Relaxed structures: InGaAsSb

One point defect at a time was put into InGaAsSb: As-on-Ga antisite (next to 3 As and 1 Sb); As vacancy (next to 3 Ga and 1 In); As-on-In antisite (site 2 of 2). The perfect cell has 32 atoms. Its lattice was held, and the atoms relaxed.

InGaAsSb (P1), relaxed in r2SCAN:
32
Lattice="5.8838 -2.1639 7.3773 7.1918 6.4917 -0.0003 -1.3079 8.6555 7.3776" pbc="T T T"
Ga 7.101 6.493 0.084
As 0.526 2.164 1.319
In 3.146 2.165 1.735
Sb 4.022 4.328 3.215
Ga 6.634 4.329 3.581
Ga 6.634 8.657 3.581
Sb 7.136 2.164 5.088
Sb 7.136 6.491 5.088
Sb 7.136 10.819 5.088
In 2.708 4.327 5.653
In 9.9 6.491 5.652
In 2.708 8.654 5.653
As 3.377 2.162 6.989
As 10.569 4.326 6.989
As 3.377 6.49 6.989
As 3.377 10.818 6.989
Ga 5.794 2.165 7.462
Ga 5.794 6.493 7.462
Ga 5.794 10.821 7.462
As 6.41 4.327 8.697
As 6.41 8.655 8.697
As 6.41 12.983 8.697
In 9.03 4.328 9.112
In 1.838 6.492 9.113
In 9.03 8.656 9.112
Sb 9.905 6.492 10.592
Sb 2.714 8.655 10.593
Sb 9.905 10.819 10.592
Ga 5.326 4.329 10.959
Ga 5.326 8.657 10.959
Sb 5.828 6.491 12.466
In 8.592 10.818 13.03

InGaAsSb (P1), relaxed in PBEsol:
32
Lattice="5.858 -2.1559 7.3467 7.1619 6.4677 -0.0017 -1.3039 8.6236 7.3483" pbc="T T T"
Ga 7.074 6.469 0.083
As 0.524 2.156 1.311
In 3.131 2.157 1.728
Sb 4.006 4.312 3.202
Ga 6.611 4.314 3.566
Ga 6.611 8.626 3.566
Sb 7.103 2.156 5.068
Sb 7.103 6.468 5.068
Sb 7.103 10.779 5.068
In 2.693 4.31 5.628
In 9.855 6.466 5.626
In 2.693 8.622 5.628
As 3.359 2.153 6.961
As 10.521 4.309 6.959
As 3.359 6.465 6.961
As 3.359 10.777 6.961
Ga 5.771 2.158 7.432
Ga 5.771 6.469 7.432
Ga 5.771 10.781 7.432
As 6.382 4.311 8.657
As 6.382 8.623 8.657
As 6.382 12.935 8.657
In 8.989 4.313 9.075
In 1.827 6.469 9.077
In 8.989 8.625 9.075
Sb 9.864 6.468 10.548
Sb 2.702 8.624 10.55
Sb 9.864 10.779 10.548
Ga 5.307 4.314 10.914
Ga 5.307 8.626 10.914
Sb 5.799 6.468 12.416
In 8.551 10.778 12.975

A neutral As-on-Ga antisite (next to 3 As and 1 Sb) in InGaAsSb (P1), 32-atom cell, relaxed in r2SCAN:
32
Lattice="5.8838 -2.1639 7.3773 7.1918 6.4917 -0.0003 -1.3079 8.6555 7.3776" pbc="T T T"
As 7.144 6.487 0.129
In 3.105 2.211 1.735
Sb 4.051 4.327 3.224
Ga 6.658 4.284 3.614
Ga 6.634 8.71 3.616
Sb 7.14 2.144 5.127
Sb 7.15 6.494 5.072
Sb 7.125 10.84 5.13
In 2.698 4.338 5.641
In 9.923 6.535 5.631
In 2.68 8.644 5.657
As 10.583 4.323 6.937
As 3.39 2.192 6.986
As 3.374 6.486 6.986
As 3.364 10.789 7.004
Ga 5.799 6.491 7.446
Ga 5.8 2.275 7.491
Ga 5.78 10.712 7.49
As 6.451 4.384 8.686
As 6.408 8.602 8.694
As 6.39 12.77 8.738
As 6.378 0.218 8.75
In 9.083 4.331 9.123
In 1.815 6.455 9.1
In 9.028 8.647 9.098
Sb 2.669 8.66 10.542
Sb 9.904 6.505 10.603
Sb 9.919 10.804 10.572
Ga 5.33 4.298 10.931
Ga 5.281 8.683 10.931
Sb 5.806 6.491 12.382
In 8.616 10.766 13.008

A neutral As-on-Ga antisite (next to 3 As and 1 Sb) in InGaAsSb (P1), 32-atom cell, relaxed in PBEsol:
32
Lattice="5.858 -2.1559 7.3467 7.1619 6.4677 -0.0017 -1.3039 8.6236 7.3483" pbc="T T T"
As 7.129 6.465 0.132
In 3.083 2.198 1.729
Sb 4.031 4.306 3.21
Ga 6.632 4.27 3.602
Ga 6.609 8.673 3.607
Sb 7.114 2.137 5.107
Sb 7.119 6.468 5.056
Sb 7.091 10.803 5.107
In 2.681 4.323 5.616
In 9.883 6.507 5.608
In 2.661 8.612 5.632
As 10.542 4.307 6.914
As 3.37 2.184 6.957
As 3.355 6.462 6.957
As 3.342 10.748 6.977
Ga 5.776 6.467 7.416
Ga 5.777 2.268 7.455
Ga 5.753 10.673 7.456
As 6.428 4.367 8.645
As 6.341 0.202 8.708
As 6.382 8.573 8.656
As 6.356 12.737 8.694
In 9.045 4.314 9.086
In 1.8 6.435 9.061
In 8.987 8.616 9.061
Sb 2.659 8.627 10.499
Sb 9.876 10.767 10.525
Sb 9.861 6.481 10.56
Ga 5.312 4.283 10.881
Ga 5.265 8.654 10.888
Sb 5.775 6.466 12.333
In 8.584 10.731 12.957

A neutral As-on-In antisite (site 2 of 2) in InGaAsSb (P1), 32-atom cell, relaxed in r2SCAN:
32
Lattice="5.8838 -2.1639 7.3773 7.1918 6.4917 -0.0003 -1.3079 8.6555 7.3776" pbc="T T T"
Ga 7.116 6.467 0.078
As 0.555 2.152 1.315
In 3.166 2.161 1.751
Sb 3.999 4.36 3.24
Ga 6.619 4.352 3.602
Ga 6.702 8.673 3.591
Sb 7.13 2.153 5.039
Sb 7.087 6.512 5.139
Sb 7.14 10.795 5.146
In 2.683 8.705 5.591
In 2.708 4.298 5.706
In 9.844 6.507 5.745
As 10.582 4.284 6.944
As 3.324 6.523 6.945
As 3.342 10.834 6.969
As 3.522 2.16 7.06
Ga 5.936 2.175 7.47
Ga 5.714 6.568 7.502
Ga 5.73 10.763 7.508
As 6.435 4.367 8.688
As 6.373 12.954 8.706
As 6.287 8.658 8.756
As 9.177 8.66 9.048
In 9.057 4.373 9.083
In 1.807 6.449 9.089
Sb 9.979 6.585 10.529
Sb 9.999 10.733 10.512
Sb 2.587 8.619 10.648
Ga 5.191 8.649 10.945
Ga 5.416 4.29 10.973
Sb 5.798 6.499 12.439
In 8.586 10.784 12.941

A neutral As-on-In antisite (site 2 of 2) in InGaAsSb (P1), 32-atom cell, relaxed in PBEsol:
32
Lattice="5.858 -2.1559 7.3467 7.1619 6.4677 -0.0017 -1.3039 8.6236 7.3483" pbc="T T T"
Ga 7.088 6.449 0.08
As 0.549 2.145 1.303
In 3.149 2.157 1.747
Sb 3.986 4.345 3.227
Ga 6.601 4.332 3.58
Ga 6.665 8.65 3.565
Sb 7.094 2.15 5.031
Sb 7.059 6.491 5.096
Sb 7.112 10.762 5.113
In 2.67 8.664 5.579
In 2.698 4.286 5.682
In 9.806 6.481 5.702
As 10.531 4.273 6.916
As 3.326 6.498 6.928
As 3.464 2.148 7.033
As 3.34 10.783 6.954
Ga 5.885 2.163 7.444
Ga 5.722 6.52 7.457
Ga 5.737 10.745 7.466
As 6.402 4.342 8.645
As 6.284 8.625 8.706
As 6.355 12.915 8.666
In 9.011 4.352 9.046
As 9.067 8.629 9.022
In 1.805 6.429 9.057
Sb 9.912 6.557 10.491
Sb 9.931 10.696 10.481
Sb 2.608 8.591 10.595
Ga 5.381 4.275 10.918
Ga 5.208 8.619 10.915
Sb 5.769 6.466 12.392
In 8.546 10.74 12.909
